MoSn2S6 (R-3)

The starting structure is that of SnS2 (P-3m1), with 1/3 of the Sn replaced by Mo in one ordered arrangement.

How was it computed?
We optimised the atoms and lattice with plane-wave rev-vdW-DF2 in VASP, keeping the symmetry. For comparison we relaxed it with LDA (GPAW).

Computing times, on virtual CPUs of a shared server
Method | k-points | One run
rev-vdW-DF2 (VASP) | 5×5×5 | not given
LDA (GPAW) | 5×5×5 | 4.3 min on 2 CPUs
MS2 (GPAW) | 5×5×5 | 9.9 min on 4 CPUs
One run is the wall time to compute the 9-atom cell from scratch, at fixed geometry with those k-points, plus any analysis of its bands, orbitals and charges, which differs between methods.

The formation energy's elemental references include the S8 molecule.

Where are the atoms?
The crystal is trigonal (R-3). Its primitive cell in POSCAR format:
MoSn2S6
1.0
3.198 1.8464 5.4898
-3.198 1.8464 5.4898
0 -3.6927 5.4898
S Mo Sn
6 1 2
Direct
0.7768 0.0861 0.3931
0.2232 0.9139 0.6069
0.3931 0.7768 0.0861
0.9139 0.6069 0.2232
0.0861 0.3931 0.7768
0.6069 0.2232 0.9139
0 0 0
0.667 0.667 0.667
0.333 0.333 0.333

Sn has 6 S at 2.62 to 2.63 Å; Mo has 6 S at 2.42 Å.

What does the calculation predict?
Method | Formation energy (eV/atom) | Volume per atom (Å³)
rev-vdW-DF2 | −0.540 | 21.61
LDA | −0.558 | 20.10

It has no band gap in rev-vdW-DF2.